In3Ga2N5 (I-4m2)

The starting structure is that of InN (F-43m), with 2/5 of the In replaced by Ga in one ordered arrangement.

How was it computed?
Structure relaxed by r2SCAN in the program VASP. Also run on that structure: the hybrid HSE06 (VASP). Relaxed separately: PBEsol (VASP).

Computing times, on virtual CPUs of a shared Intel Xeon server
Method | k-points | One run
r2SCAN (VASP) | 9×9×9 | 5.1 min on 2 CPUs
PBEsol (VASP) | 9×9×9 | 5.1 min on 1 CPU
revTPSS (VASP) | 9×9×9 | 25 min on 2 CPUs
r2SCANh (VASP) | 5×5×5 | 17 min on 16 CPUs
HSE06 (VASP) | 5×5×5 | 29 min on 16 CPUs
One run is the wall time to compute the 10-atom cell from scratch, at fixed geometry with those k-points, plus any analysis of its bands, orbitals and charges, which differs between methods.

The hardness isn't simulated, but is estimated as 0.151 times the shear modulus, by Teter's empirical rule. In tests on known covalent crystals, that was typically within 20% of the measured hardness, and at times 50% off. It leaves out the hardening of real samples by alloying, dopants and other defects.

Where are the atoms?
Tetragonal, I-4m2 (No. 119), with a = 3.383 Å, c = 24.195 Å
N 4f (0, 1/2, 0.1639), 2d (1/2, 0, 1/4), 4f (1/2, 0, 0.0545)
Ga 4e (0, 0, 0.2068)
In 2a (0, 0, 0), 4e (0, 0, 0.3910)

In has 4 N at 2.14 to 2.15 Å; Ga has 4 N at 1.99 Å.

What does the calculation predict?
Property | Method and value
Band gap (eV) | r2SCAN gives 0.43, HSE06 gives 1.11, PBEsol gives 0.09
Formation energy (eV/atom) | r2SCAN gives −0.292, PBEsol gives −0.218
Volume per atom (Å³) | r2SCAN gives 13.85, PBEsol gives 13.74
Bulk modulus (GPa) | r2SCAN gives 159, PBEsol gives 153
Vickers hardness estimate (GPa) | r2SCAN gives 10.8, PBEsol gives 10.2
Harmonic-mean electron mass (m_e) | r2SCAN gives 0.058

In r2SCAN the gap is direct; the valence edge is mainly N p; the conduction edge is mainly N s and In s.

What is known of its stability?
At 0 K, PBEsol finds no imaginary vibration at the zone centre.